Relaxed structures: La2H2Cl3I

One point defect at a time was put into La2H2Cl3I: Cl interstitial; La interstitial; F interstitial. The perfect cell has 32 atoms. Its lattice was held, and the atoms relaxed.

La2H2Cl3I (P3m1), relaxed in r2SCAN+D3(BJ):
{"group": "P3m1", "cell": {"a": 4.084, "c": 13.564}, "sites": [["Cl", "1b", "1/3", "2/3", 0.3912], ["Cl", "1b", "1/3", "2/3", 0.6503], ["Cl", "1c", "2/3", "1/3", 0.8621], ["H", "1b", "1/3", "2/3", 0.9938], ["H", "1c", "2/3", "1/3", 0.5207], ["I", "1c", "2/3", "1/3", 0.1551], ["La", "1a", 0, 0, 0.5207], ["La", "1a", 0, 0, 0.9898]]}

La2H2Cl3I (P3m1), relaxed in rVV10:
{"group": "P3m1", "cell": {"a": 4.116, "c": 13.368}, "sites": [["Cl", "1b", "1/3", "2/3", 0.8581], ["Cl", "1c", "2/3", "1/3", 0.3883], ["Cl", "1c", "2/3", "1/3", 0.6539], ["H", "1b", "1/3", "2/3", 0.521], ["H", "1c", "2/3", "1/3", 0.9932], ["I", "1b", "1/3", "2/3", 0.1591], ["La", "1a", 0, 0, 0.5212], ["La", "1a", 0, 0, 0.9889]]}

A neutral Cl interstitial in La2H2Cl3I (P3m1), 32-atom cell, spin-polarized, relaxed in r2SCAN+D3(BJ):
{"group": "P3m1", "cell": {"a": 8.169, "c": 13.564}, "sites": [["Cl", "1a", 0, 0, 0.3372], ["Cl", "1a", 0, 0, 0.5987], ["Cl", "1b", "1/3", "2/3", 0.1491], ["Cl", "1c", "2/3", "1/3", 0.7015], ["Cl", "3d", 0.0467, 0.5234, 0.599], ["Cl", "3d", 0.3391, 0.1695, 0.1448], ["Cl", "3d", 0.5101, 0.0201, 0.3444], ["H", "1a", 0, 0, 0.0209], ["H", "1b", "1/3", "2/3", 0.4504], ["H", "3d", 0.3346, 0.1673, 0.478], ["H", "3d", 0.5003, 0.0007, 0.0146], ["I", "1b", "1/3", "2/3", 0.8559], ["I", "3d", 0.3183, 0.1592, 0.8539], ["La", "1c", "2/3", "1/3", 0.0171], ["La", "1c", "2/3", "1/3", 0.4917], ["La", "3d", 0.1672, 0.3344, 0.4656], ["La", "3d", 0.1672, 0.3344, 0.0226]]}

A neutral Cl interstitial in La2H2Cl3I (P3m1), 32-atom cell, spin-polarized, relaxed in rVV10:
{"group": "P3m1", "cell": {"a": 8.232, "c": 13.368}, "sites": [["Cl", "1a", 0, 0, 0.3343], ["Cl", "1a", 0, 0, 0.6025], ["Cl", "1b", "1/3", "2/3", 0.1532], ["Cl", "1c", "2/3", "1/3", 0.7033], ["Cl", "3d", 0.0483, 0.5242, 0.6027], ["Cl", "3d", 0.3413, 0.1706, 0.1477], ["Cl", "3d", 0.5097, 0.0194, 0.3413], ["H", "1a", 0, 0, 0.0232], ["H", "1b", "1/3", "2/3", 0.4487], ["H", "3d", 0.3346, 0.1673, 0.4783], ["H", "3d", 0.5004, 0.0009, 0.014], ["I", "1b", "1/3", "2/3", 0.8518], ["I", "3d", 0.313, 0.1565, 0.8492], ["La", "1c", "2/3", "1/3", 0.0155], ["La", "1c", "2/3", "1/3", 0.4908], ["La", "3d", 0.1672, 0.3344, 0.0238], ["La", "3d", 0.1674, 0.3347, 0.4658]]}

A neutral La interstitial in La2H2Cl3I (P3m1), 32-atom cell, spin-polarized, relaxed in r2SCAN+D3(BJ) (doubtful: the cells may differ in a second way, such as a distortion that only some of them made, so their differences needn't come from the stated change):
{"group": "P3m1", "cell": {"a": 8.169, "c": 13.564}, "sites": [["Cl", "1a", 0, 0, 0.3467], ["Cl", "1a", 0, 0, 0.6129], ["Cl", "1c", "2/3", "1/3", 0.1496], ["Cl", "3d", 0.0238, 0.5119, 0.3485], ["Cl", "3d", 0.1697, 0.3395, 0.1491], ["Cl", "3d", 0.521, 0.0419, 0.6072], ["H", "1b", "1/3", "2/3", 0.0105], ["H", "1b", "1/3", "2/3", 0.5154], ["H", "3d", 0.333, 0.1665, 0.0176], ["H", "3d", 0.3334, 0.1667, 0.4693], ["I", "1c", "2/3", "1/3", 0.8548], ["I", "3d", 0.161, 0.3219, 0.8522], ["La", "1a", 0, 0, 0.0299], ["La", "1b", "1/3", "2/3", 0.6895], ["La", "1c", "2/3", "1/3", 0.4576], ["La", "3d", 0.0002, 0.5001, 0.021], ["La", "3d", 0.1638, 0.3276, 0.4815]]}

A neutral La interstitial in La2H2Cl3I (P3m1), 32-atom cell, spin-polarized, relaxed in rVV10 (doubtful):
{"group": "P3m1", "cell": {"a": 8.232, "c": 13.368}, "sites": [["Cl", "1b", "1/3", "2/3", 0.1547], ["Cl", "1c", "2/3", "1/3", 0.3411], ["Cl", "1c", "2/3", "1/3", 0.6142], ["Cl", "3d", 0.1549, 0.3097, 0.3446], ["Cl", "3d", 0.1864, 0.3728, 0.6089], ["Cl", "3d", 0.3253, 0.1626, 0.1533], ["H", "1a", 0, 0, 0.0096], ["H", "1a", 0, 0, 0.5148], ["H", "3d", 0.0001, 0.5001, 0.0199], ["H", "3d", 0.5005, 0.001, 0.4675], ["I", "1b", "1/3", "2/3", 0.8505], ["I", "3d", 0.351, 0.1755, 0.8503], ["La", "1a", 0, 0, 0.6946], ["La", "1b", "1/3", "2/3", 0.4564], ["La", "1c", "2/3", "1/3", 0.0334], ["La", "3d", 0.1667, 0.3334, 0.0221], ["La", "3d", 0.3398, 0.1699, 0.479]]}

A neutral F interstitial in La2H2Cl3I (P3m1), 32-atom cell, spin-polarized, relaxed in r2SCAN+D3(BJ):
{"group": "P3m1", "cell": {"a": 8.169, "c": 13.564}, "sites": [["Cl", "1a", 0, 0, 0.3584], ["Cl", "1a", 0, 0, 0.6173], ["Cl", "1b", "1/3", "2/3", 0.14], ["Cl", "3d", 0.0412, 0.5206, 0.3507], ["Cl", "3d", 0.2821, 0.1411, 0.1515], ["Cl", "3d", 0.5121, 0.0243, 0.606], ["F", "1c", "2/3", "1/3", 0.2587], ["H", "1a", 0, 0, 0], ["H", "1b", "1/3", "2/3", 0.4998], ["H", "3d", 0.335, 0.1675, 0.4719], ["H", "3d", 0.5047, 0.0095, 0.0275], ["I", "1b", "1/3", "2/3", 0.8483], ["I", "3d", 0.3448, 0.1724, 0.8494], ["La", "1c", "2/3", "1/3", 0.0968], ["La", "1c", "2/3", "1/3", 0.4474], ["La", "3d", 0.1666, 0.3332, 0.0151], ["La", "3d", 0.1674, 0.3348, 0.4869]]}

A neutral F interstitial in La2H2Cl3I (P3m1), 32-atom cell, spin-polarized, relaxed in rVV10:
{"group": "P3m1", "cell": {"a": 8.232, "c": 13.368}, "sites": [["Cl", "1a", 0, 0, 0.3573], ["Cl", "1a", 0, 0, 0.6223], ["Cl", "1b", "1/3", "2/3", 0.1419], ["Cl", "3d", 0.0424, 0.5212, 0.3489], ["Cl", "3d", 0.2834, 0.1417, 0.1536], ["Cl", "3d", 0.5123, 0.0246, 0.6106], ["F", "1c", "2/3", "1/3", 0.2585], ["H", "1a", 0, 0, 0.9978], ["H", "1b", "1/3", "2/3", 0.5029], ["H", "3d", 0.3351, 0.1675, 0.4732], ["H", "3d", 0.5041, 0.0083, 0.0265], ["I", "1b", "1/3", "2/3", 0.8411], ["I", "3d", 0.3487, 0.1743, 0.8452], ["La", "1c", "2/3", "1/3", 0.0911], ["La", "1c", "2/3", "1/3", 0.4474], ["La", "3d", 0.1665, 0.333, 0.0147], ["La", "3d", 0.1674, 0.3349, 0.4886]]}
